Crystal record: Ba4Pb2BiAsSb2 (Pm)

This crystal was derived from Ba2HgAsSb (P21/m) by replacing 50% of the As by Bi in an ordered pattern, then replacing Hg by Pb.

Method
The geometry is from r2SCAN (our DFT code, 500 eV cutoff) under symmetry constraints. Values from the hybrid HSE06 (our DFT code) and PBEsol (our DFT code) follow a separate relaxation.

Computing times, on virtual CPUs of a shared AMD EPYC server
Method | k-points | One run
r2SCAN (our DFT code) | 4×6×4 | 1.7 min on 2 CPUs
PBEsol (our DFT code) | 4×6×4 | 2.2 min on 1 CPU
MS0 (VASP) | 4×6×4 | not given
r2SCAN+rVV10+SOC (our DFT code) | 4×6×4 | 3.1 min on 8 CPUs
r2SCAN0 (VASP) | 2×3×2 | not given
HSE06 (our DFT code) | 4×6×4 | 2.7 min on 8 CPUs
One run is the wall time to compute the 10-atom cell from scratch, at fixed geometry with those k-points, plus any analysis of its bands, orbitals and charges, which differs between methods. Semilocal runs correct the energies, forces and stresses of r2SCAN0 (VASP) for a coarse k-mesh, and a single run's time leaves them out.

An atom moved by 1.0 Å as the cell relaxed, so its bonds may not be those that it was built with. Spin-orbit coupling is left out of the properties listed below, though the crystal holds Bi, Pb and Sb.

Properties
Property | r2SCAN | HSE06 | PBEsol
Band gap (eV) | 0.32 | 0.42 | 0.13
Formation energy (eV/atom) | −0.919 | −0.852 | −0.725
Volume per atom (Å³) | 41.44 | 41.19 | 39.40
Harmonic-mean electron mass (m_e) | 0.243 | 0.216 | n/a
Harmonic-mean hole mass (m_e) | 0.52 | 0.42 | n/a
Highest TO phonon at Γ (cm⁻¹) | 170 | n/a | 168

In r2SCAN the gap is indirect. r2SCAN0 typically makes a semiconductor's gap 0.7 eV too wide. The hybrid r2SCAN0 in the program VASP disagrees on the band gap, giving 1.17 eV.

Stability
At 0 K, r2SCAN finds no imaginary vibration at the zone centre.

Structure
The crystal is monoclinic (Pm). Its primitive cell in extended XYZ format, in Å:
10
Lattice="9.2395 0 0.1113 0 4.6877 0 -3.2667 0 9.5291" pbc="T T T"
Bi 4.493 3.516 7.75
As 1.218 1.172 1.849
Sb 5.188 3.516 3.022
Sb 0.122 1.172 6.513
Ba 1.711 3.516 4.134
Ba 5.918 1.172 5.503
Ba -1.66 3.516 9.01
Ba 7.395 1.172 0.963
Pb 1.543 3.516 8.066
Pb 3.935 1.172 1.392